Computed properties of Zr2TiB6 (R-3m)

This crystal was derived from TiB2 (P6/mmm) by replacing 66.7% of the Ti by Zr in an ordered pattern.

Method
Structure relaxed by PBEsol in the program VASP. Relaxed separately: the machine-learned potential PET-OMAD-S.

Computing times, on virtual CPUs of a shared server
Method | k-points | One run
PBEsol (VASP) | 8×8×8 | 90 s on 1 CPU
PET-OMAD-S | n/a | under 1 s on 1 CPU
One run is the wall time to compute the 9-atom cell from scratch, at fixed geometry with those k-points, plus any analysis of its bands, orbitals and charges, which differs between methods.

The thermal expansion is from quasi-harmonic theory to first order, for the perfect crystal. Against 85 measured crystals, PBEsol's mean coefficient was typically 8% off in insulators and 12% in metals, mostly too low, and one time in ten a quarter off or more. The phonons were computed in supercells, with k-meshes of their own and a smearing of 0.3 eV. The learned potential's expansion is only a rough guide: typically 10% off PBEsol's, and at times a third or more. A metal's electrons add a small part, which the learned potential leaves out. The heat capacity is that of harmonic phonons and any free electrons at the static lattice, with the work of expansion. Against 97 measured crystals, PBEsol's heat capacity was typically 1.5% off, and one time in ten 5% or more.

Structure
The crystal is trigonal (R-3m). Its primitive cell in extended XYZ format, in Å:
9
Lattice="3.1139 0 3.4224 -1.5569 2.6967 3.4224 -1.5569 -2.6967 3.4224" pbc="T T T"
B -1.546 -0.905 5.134
B -0.011 1.791 5.134
B 1.557 -0.886 5.134
B -0.011 -1.791 5.134
B 1.557 0.886 5.134
B -1.546 0.905 5.134
Zr 0 0 10.259
Zr 0 0 6.852
Ti 0 0 3.422

Stability
At 0 K, PBEsol finds no imaginary vibration at the zone centre. Its PBEsol energy of mixing from TiB2 and ZrB2 in the P6/mmm structure is +39 meV/atom.

Properties
Formation energy (eV/atom): PBEsol gives −1.057, PET-OMAD-S gives −1.065
Volume per atom (Å³): PBEsol gives 9.58, PET-OMAD-S gives 9.56
Mean linear thermal expansion coefficient at 300 K (10⁻⁶/K): PBEsol gives 4.73, PET-OMAD-S gives 6.13
Heat capacity at constant pressure at 300 K (J/(K·mol of atoms)): PBEsol gives 15.7, PET-OMAD-S gives 16.1

It has no band gap in PBEsol, and the states at the Fermi level are mainly Zr d and Ti d.